Relaxed structures: LiScAs2O7

In LiScAs2O7, one O atom in 21 (site 1 of 4) was replaced by N, F or S. All runs used one cell of 33 atoms, in which the atoms and the lattice relaxed.

LiScAs2O7 (C2), relaxed in r2SCAN:
{"group": "C2", "cell": {"a": 6.792, "b": 8.558, "c": 4.857, "beta": 103.97}, "sites": [["As", "4c", 0.2162, 0.7146, 0.409], ["Li", "2a", 0, 0.0007, 0], ["O", "2b", 0, 0.7867, 0.5], ["O", "4c", 0.1115, 0.1964, 0.2815], ["O", "4c", 0.1753, 0.542, 0.251], ["O", "4c", 0.2474, 0.8574, 0.1869], ["Sc", "2a", 0, 0.3804, 0]]}

LiScAs2O7 (C2), relaxed in r2SCAN+D3(BJ)-ATM:
{"group": "C2", "cell": {"a": 6.766, "b": 8.528, "c": 4.85, "beta": 103.97}, "sites": [["As", "4c", 0.217, 0.7146, 0.409], ["Li", "2a", 0, 0.0011, 0], ["O", "2b", 0, 0.7863, 0.5], ["O", "4c", 0.1106, 0.1957, 0.2809], ["O", "4c", 0.1772, 0.5417, 0.25], ["O", "4c", 0.2474, 0.8585, 0.1875], ["Sc", "2a", 0, 0.3805, 0]]}

LiScAs2O7 (C2), relaxed in HSEsol:
{"group": "C2", "cell": {"a": 6.714, "b": 8.501, "c": 4.833, "beta": 103.96}, "sites": [["As", "4c", 0.2179, 0.7143, 0.4082], ["Li", "2a", 0, 0.0014, 0], ["O", "2b", 0, 0.782, 0.5], ["O", "4c", 0.1092, 0.1975, 0.2825], ["O", "4c", 0.1785, 0.5421, 0.2486], ["O", "4c", 0.2472, 0.8582, 0.1876], ["Sc", "2a", 0, 0.3811, 0]]}

N substituting for O (site 1 of 4) in LiScAs2O7 (C2), 1 in 21, spin-polarized, relaxed in r2SCAN:
{"group": "C2", "cell": {"a": 13.209, "b": 8.569, "c": 7.324, "beta": 94.23}, "sites": [["As", "4c", 0.0681, 0.2857, 0.2821], ["As", "4c", 0.1051, 0.7874, 0.3877], ["As", "4c", 0.2285, 0.7835, 0.9422], ["Li", "2a", 0, 0.9984, 0], ["Li", "4c", 0.1888, 0.4999, 0.6596], ["N", "2b", 0, 0.7044, 0.5], ["O", "4c", 0.0171, 0.1446, 0.7725], ["O", "4c", 0.0369, 0.4577, 0.1934], ["O", "4c", 0.0568, 0.8038, 0.1694], ["O", "4c", 0.1094, 0.3055, 0.5024], ["O", "4c", 0.1444, 0.641, 0.8893], ["O", "4c", 0.1499, 0.9603, 0.4613], ["O", "4c", 0.173, 0.2099, 0.1791], ["O", "4c", 0.1871, 0.9565, 0.8669], ["O", "4c", 0.1917, 0.647, 0.4373], ["O", "4c", 0.2228, 0.3016, 0.8413], ["Sc", "2a", 0, 0.618, 0], ["Sc", "4c", 0.1644, 0.122, 0.6699]]}

N substituting for O (site 1 of 4) in LiScAs2O7 (C2), 1 in 21, spin-polarized, relaxed in PBEsol:
{"group": "C2", "cell": {"a": 13.192, "b": 8.578, "c": 7.303, "beta": 93.89}, "sites": [["As", "4c", 0.0671, 0.2859, 0.2837], ["As", "4c", 0.1054, 0.7874, 0.3887], ["As", "4c", 0.2276, 0.7843, 0.9434], ["Li", "2a", 0, 0.9986, 0], ["Li", "4c", 0.1905, 0.5008, 0.6612], ["N", "2b", 0, 0.703, 0.5], ["O", "4c", 0.0174, 0.1429, 0.7732], ["O", "4c", 0.036, 0.4587, 0.1942], ["O", "4c", 0.0572, 0.8035, 0.1679], ["O", "4c", 0.1083, 0.3056, 0.5059], ["O", "4c", 0.144, 0.6398, 0.8896], ["O", "4c", 0.1513, 0.9615, 0.4608], ["O", "4c", 0.1738, 0.2094, 0.181], ["O", "4c", 0.1851, 0.9581, 0.8688], ["O", "4c", 0.1923, 0.6458, 0.4379], ["O", "4c", 0.2229, 0.3023, 0.8389], ["Sc", "2a", 0, 0.6171, 0], ["Sc", "4c", 0.1644, 0.1216, 0.6701]]}

N substituting for O (site 1 of 4) in LiScAs2O7 (C2), 1 in 21, spin-polarized, relaxed in r2SCAN+D3(BJ)-ATM:
{"group": "C2", "cell": {"a": 13.179, "b": 8.539, "c": 7.301, "beta": 94.11}, "sites": [["As", "4c", 0.068, 0.2858, 0.2826], ["As", "4c", 0.1053, 0.7873, 0.3873], ["As", "4c", 0.2282, 0.7833, 0.9424], ["Li", "2a", 0, 0.9985, 0], ["Li", "4c", 0.189, 0.4998, 0.6601], ["N", "2b", 0, 0.7041, 0.5], ["O", "4c", 0.017, 0.1439, 0.7726], ["O", "4c", 0.037, 0.4582, 0.1939], ["O", "4c", 0.057, 0.8045, 0.1688], ["O", "4c", 0.1092, 0.3063, 0.5034], ["O", "4c", 0.1444, 0.6401, 0.8888], ["O", "4c", 0.1503, 0.9606, 0.4608], ["O", "4c", 0.1733, 0.2097, 0.1797], ["O", "4c", 0.1866, 0.9568, 0.8677], ["O", "4c", 0.1917, 0.6463, 0.4375], ["O", "4c", 0.2229, 0.3021, 0.8409], ["Sc", "2a", 0, 0.6181, 0], ["Sc", "4c", 0.1643, 0.1219, 0.67]]}

N substituting for O (site 1 of 4) in LiScAs2O7 (C2), 1 in 21, spin-polarized, relaxed in HSEsol:
{"group": "C2", "cell": {"a": 13.115, "b": 8.512, "c": 7.261, "beta": 93.91}, "sites": [["As", "4c", 0.0671, 0.2858, 0.2822], ["As", "4c", 0.1061, 0.7877, 0.3863], ["As", "4c", 0.2281, 0.7836, 0.9432], ["Li", "2a", 0, 0.9982, 0], ["Li", "4c", 0.187, 0.4994, 0.6592], ["N", "2b", 0, 0.7082, 0.5], ["O", "4c", 0.0174, 0.1441, 0.7726], ["O", "4c", 0.0349, 0.4578, 0.1949], ["O", "4c", 0.0577, 0.8029, 0.1683], ["O", "4c", 0.1087, 0.3041, 0.5026], ["O", "4c", 0.1446, 0.6409, 0.8891], ["O", "4c", 0.1504, 0.9604, 0.4604], ["O", "4c", 0.1721, 0.2133, 0.1769], ["O", "4c", 0.1872, 0.9564, 0.867], ["O", "4c", 0.1916, 0.6466, 0.4382], ["O", "4c", 0.2242, 0.3006, 0.8395], ["Sc", "2a", 0, 0.6177, 0], ["Sc", "4c", 0.1646, 0.1213, 0.6695]]}

N substituting for O (site 1 of 4) in LiScAs2O7 (C2), 1 in 21, spin-polarized, relaxed in HSE06:
{"group": "C2", "cell": {"a": 13.228, "b": 8.581, "c": 7.327, "beta": 94.25}, "sites": [["As", "4c", 0.0675, 0.2856, 0.2805], ["As", "4c", 0.1053, 0.7873, 0.3874], ["As", "4c", 0.2289, 0.7837, 0.9424], ["Li", "2a", 0, 0.9993, 0], ["Li", "4c", 0.1861, 0.5001, 0.6589], ["N", "2b", 0, 0.7066, 0.5], ["O", "4c", 0.0178, 0.1455, 0.7731], ["O", "4c", 0.0354, 0.457, 0.1934], ["O", "4c", 0.0571, 0.8024, 0.1701], ["O", "4c", 0.1094, 0.3034, 0.5], ["O", "4c", 0.1448, 0.6425, 0.8891], ["O", "4c", 0.1487, 0.9595, 0.4623], ["O", "4c", 0.1715, 0.2124, 0.1756], ["O", "4c", 0.1888, 0.9558, 0.8652], ["O", "4c", 0.1914, 0.6477, 0.4382], ["O", "4c", 0.2237, 0.3005, 0.8409], ["Sc", "2a", 0, 0.6181, 0], ["Sc", "4c", 0.1648, 0.1217, 0.6693]]}

F substituting for O (site 1 of 4) in LiScAs2O7 (C2), 1 in 21, relaxed in r2SCAN:
{"group": "C2", "cell": {"a": 13.373, "b": 8.562, "c": 7.358, "beta": 94.83}, "sites": [["As", "4c", 0.0675, 0.2836, 0.2792], ["As", "4c", 0.1185, 0.7959, 0.3651], ["As", "4c", 0.2291, 0.7768, 0.9407], ["F", "2b", 0, 0.7637, 0.5], ["Li", "2a", 0, 0.9978, 0], ["Li", "4c", 0.1869, 0.4995, 0.6529], ["O", "4c", 0.0179, 0.1415, 0.7679], ["O", "4c", 0.0324, 0.4571, 0.1972], ["O", "4c", 0.0645, 0.8086, 0.1482], ["O", "4c", 0.1114, 0.302, 0.498], ["O", "4c", 0.146, 0.6343, 0.8844], ["O", "4c", 0.1666, 0.2085, 0.1642], ["O", "4c", 0.167, 0.9675, 0.4419], ["O", "4c", 0.1908, 0.9486, 0.8565], ["O", "4c", 0.192, 0.6418, 0.4316], ["O", "4c", 0.2259, 0.2949, 0.8398], ["Sc", "2a", 0, 0.6173, 0], ["Sc", "4c", 0.1643, 0.117, 0.6664]]}

F substituting for O (site 1 of 4) in LiScAs2O7 (C2), 1 in 21, relaxed in PBEsol (doubtful: this method may have relaxed the cell to another structure than the given one):
{"group": "C2", "cell": {"a": 13.118, "b": 8.633, "c": 7.274, "beta": 91.29}, "sites": [["As", "4c", 0.0587, 0.2832, 0.2782], ["As", "4c", 0.1255, 0.8027, 0.348], ["As", "4c", 0.2273, 0.7764, 0.9458], ["F", "2b", 0, 0.8001, 0.5], ["Li", "2a", 0, 0.9957, 0], ["Li", "4c", 0.1676, 0.4997, 0.6508], ["O", "4c", 0.0133, 0.4557, 0.2099], ["O", "4c", 0.0235, 0.1355, 0.7638], ["O", "4c", 0.0571, 0.806, 0.1406], ["O", "4c", 0.113, 0.2966, 0.4898], ["O", "4c", 0.1512, 0.6263, 0.8881], ["O", "4c", 0.1517, 0.2186, 0.1241], ["O", "4c", 0.1747, 0.9748, 0.4272], ["O", "4c", 0.1826, 0.6411, 0.4444], ["O", "4c", 0.1936, 0.9453, 0.8515], ["O", "4c", 0.2431, 0.2914, 0.8222], ["Sc", "2a", 0, 0.6139, 0], ["Sc", "4c", 0.1702, 0.1087, 0.6524]]}

F substituting for O (site 1 of 4) in LiScAs2O7 (C2), 1 in 21, relaxed in r2SCAN+D3(BJ)-ATM:
{"group": "C2", "cell": {"a": 13.331, "b": 8.533, "c": 7.333, "beta": 94.63}, "sites": [["As", "4c", 0.0667, 0.2834, 0.2792], ["As", "4c", 0.1188, 0.7966, 0.364], ["As", "4c", 0.2294, 0.7764, 0.9414], ["F", "2b", 0, 0.7665, 0.5], ["Li", "2a", 0, 0.9984, 0], ["Li", "4c", 0.185, 0.4987, 0.6531], ["O", "4c", 0.0184, 0.1403, 0.7674], ["O", "4c", 0.0307, 0.4574, 0.1985], ["O", "4c", 0.0644, 0.8095, 0.147], ["O", "4c", 0.1115, 0.3023, 0.4978], ["O", "4c", 0.1465, 0.6332, 0.8845], ["O", "4c", 0.1649, 0.2081, 0.1608], ["O", "4c", 0.1679, 0.9684, 0.4404], ["O", "4c", 0.1911, 0.6411, 0.4326], ["O", "4c", 0.1915, 0.9484, 0.856], ["O", "4c", 0.2265, 0.2953, 0.8381], ["Sc", "2a", 0, 0.6176, 0], ["Sc", "4c", 0.1648, 0.1165, 0.6654]]}

F substituting for O (site 1 of 4) in LiScAs2O7 (C2), 1 in 21, relaxed in HSE06:
{"group": "C2", "cell": {"a": 13.395, "b": 8.58, "c": 7.356, "beta": 94.82}, "sites": [["As", "4c", 0.0676, 0.2831, 0.2783], ["As", "4c", 0.1185, 0.7958, 0.3658], ["As", "4c", 0.2286, 0.777, 0.9397], ["F", "2b", 0, 0.7667, 0.5], ["Li", "2a", 0, 0.9967, 0], ["Li", "4c", 0.1885, 0.5015, 0.6518], ["O", "4c", 0.0179, 0.1427, 0.7697], ["O", "4c", 0.0335, 0.4561, 0.1959], ["O", "4c", 0.0646, 0.8067, 0.1497], ["O", "4c", 0.1107, 0.2997, 0.497], ["O", "4c", 0.1459, 0.6354, 0.8832], ["O", "4c", 0.1669, 0.9664, 0.4423], ["O", "4c", 0.1673, 0.2107, 0.1654], ["O", "4c", 0.1905, 0.9481, 0.8558], ["O", "4c", 0.1923, 0.6432, 0.4315], ["O", "4c", 0.2268, 0.2934, 0.8411], ["Sc", "2a", 0, 0.6164, 0], ["Sc", "4c", 0.1645, 0.1173, 0.6669]]}

S substituting for O (site 1 of 4) in LiScAs2O7 (C2), 1 in 21, relaxed in r2SCAN:
{"group": "C2", "cell": {"a": 13.374, "b": 8.5, "c": 7.468, "beta": 95.86}, "sites": [["As", "4c", 0.0759, 0.2839, 0.2778], ["As", "4c", 0.1103, 0.7862, 0.3765], ["As", "4c", 0.2266, 0.7831, 0.9406], ["Li", "2a", 0, 0.9987, 0], ["Li", "4c", 0.2032, 0.5182, 0.6672], ["O", "4c", 0.0133, 0.1488, 0.7791], ["O", "4c", 0.0532, 0.4565, 0.1802], ["O", "4c", 0.0649, 0.8101, 0.1593], ["O", "4c", 0.1088, 0.3056, 0.4982], ["O", "4c", 0.1419, 0.6406, 0.8904], ["O", "4c", 0.1442, 0.961, 0.4646], ["O", "4c", 0.1832, 0.2042, 0.1925], ["O", "4c", 0.1849, 0.9575, 0.8661], ["O", "4c", 0.2018, 0.6513, 0.422], ["O", "4c", 0.2166, 0.3035, 0.8506], ["S", "2b", 0, 0.6438, 0.5], ["Sc", "2a", 0, 0.6194, 0], ["Sc", "4c", 0.1577, 0.1257, 0.6756]]}

S substituting for O (site 1 of 4) in LiScAs2O7 (C2), 1 in 21, relaxed in PBEsol:
{"group": "C2", "cell": {"a": 13.364, "b": 8.497, "c": 7.443, "beta": 95.52}, "sites": [["As", "4c", 0.0754, 0.2838, 0.2785], ["As", "4c", 0.1108, 0.7854, 0.3763], ["As", "4c", 0.2252, 0.7837, 0.9425], ["Li", "2a", 0, 0.999, 0], ["Li", "4c", 0.2066, 0.5204, 0.6692], ["O", "4c", 0.0139, 0.1476, 0.7803], ["O", "4c", 0.0525, 0.4582, 0.1815], ["O", "4c", 0.0661, 0.8095, 0.1567], ["O", "4c", 0.1079, 0.3055, 0.5008], ["O", "4c", 0.141, 0.6395, 0.8883], ["O", "4c", 0.1451, 0.962, 0.4637], ["O", "4c", 0.1836, 0.9595, 0.8678], ["O", "4c", 0.1837, 0.2036, 0.1924], ["O", "4c", 0.2024, 0.6492, 0.4238], ["O", "4c", 0.2173, 0.3043, 0.8474], ["S", "2b", 0, 0.6411, 0.5], ["Sc", "2a", 0, 0.6189, 0], ["Sc", "4c", 0.1577, 0.1254, 0.6754]]}

S substituting for O (site 1 of 4) in LiScAs2O7 (C2), 1 in 21, relaxed in r2SCAN+D3(BJ)-ATM:
{"group": "C2", "cell": {"a": 13.341, "b": 8.469, "c": 7.443, "beta": 95.79}, "sites": [["As", "4c", 0.0762, 0.2842, 0.2786], ["As", "4c", 0.1103, 0.786, 0.3764], ["As", "4c", 0.2263, 0.7829, 0.9406], ["Li", "2a", 0, 0.9989, 0], ["Li", "4c", 0.2014, 0.5164, 0.6663], ["O", "4c", 0.0129, 0.1485, 0.7788], ["O", "4c", 0.0536, 0.457, 0.1803], ["O", "4c", 0.0651, 0.8109, 0.1587], ["O", "4c", 0.1089, 0.3073, 0.4995], ["O", "4c", 0.1417, 0.6397, 0.8898], ["O", "4c", 0.144, 0.9613, 0.465], ["O", "4c", 0.1836, 0.2041, 0.1935], ["O", "4c", 0.1841, 0.9578, 0.8672], ["O", "4c", 0.2019, 0.6506, 0.4221], ["O", "4c", 0.2164, 0.3039, 0.8505], ["S", "2b", 0, 0.6429, 0.5], ["Sc", "2a", 0, 0.6197, 0], ["Sc", "4c", 0.1575, 0.1256, 0.6758]]}

S substituting for O (site 1 of 4) in LiScAs2O7 (C2), 1 in 21, relaxed in HSEsol:
{"group": "C2", "cell": {"a": 13.283, "b": 8.438, "c": 7.395, "beta": 95.53}, "sites": [["As", "4c", 0.0754, 0.2844, 0.2781], ["As", "4c", 0.1106, 0.7856, 0.3766], ["As", "4c", 0.2262, 0.7834, 0.9413], ["Li", "2a", 0, 0.9989, 0], ["Li", "4c", 0.2001, 0.5164, 0.6674], ["O", "4c", 0.0135, 0.1492, 0.7792], ["O", "4c", 0.0518, 0.4576, 0.1819], ["O", "4c", 0.0659, 0.809, 0.1588], ["O", "4c", 0.1083, 0.3053, 0.4989], ["O", "4c", 0.1419, 0.6407, 0.8894], ["O", "4c", 0.1432, 0.9607, 0.465], ["O", "4c", 0.1825, 0.2072, 0.1908], ["O", "4c", 0.1847, 0.9579, 0.8669], ["O", "4c", 0.202, 0.651, 0.4239], ["O", "4c", 0.2179, 0.3026, 0.8491], ["S", "2b", 0, 0.6433, 0.5], ["Sc", "2a", 0, 0.6197, 0], ["Sc", "4c", 0.1577, 0.1251, 0.6751]]}

S substituting for O (site 1 of 4) in LiScAs2O7 (C2), 1 in 21, relaxed in HSE06:
{"group": "C2", "cell": {"a": 13.396, "b": 8.518, "c": 7.463, "beta": 95.73}, "sites": [["As", "4c", 0.0749, 0.2831, 0.2759], ["As", "4c", 0.1104, 0.7859, 0.3772], ["As", "4c", 0.227, 0.7837, 0.9407], ["Li", "2a", 0, 0.9988, 0], ["Li", "4c", 0.2046, 0.5218, 0.6702], ["O", "4c", 0.0142, 0.1494, 0.781], ["O", "4c", 0.0518, 0.4556, 0.1804], ["O", "4c", 0.065, 0.808, 0.1605], ["O", "4c", 0.1081, 0.302, 0.4956], ["O", "4c", 0.1424, 0.6423, 0.8901], ["O", "4c", 0.1434, 0.9602, 0.4644], ["O", "4c", 0.1817, 0.2059, 0.1889], ["O", "4c", 0.1866, 0.9569, 0.8642], ["O", "4c", 0.2017, 0.6523, 0.4241], ["O", "4c", 0.2179, 0.3027, 0.8499], ["S", "2b", 0, 0.6451, 0.5], ["Sc", "2a", 0, 0.619, 0], ["Sc", "4c", 0.1584, 0.1257, 0.6747]]}
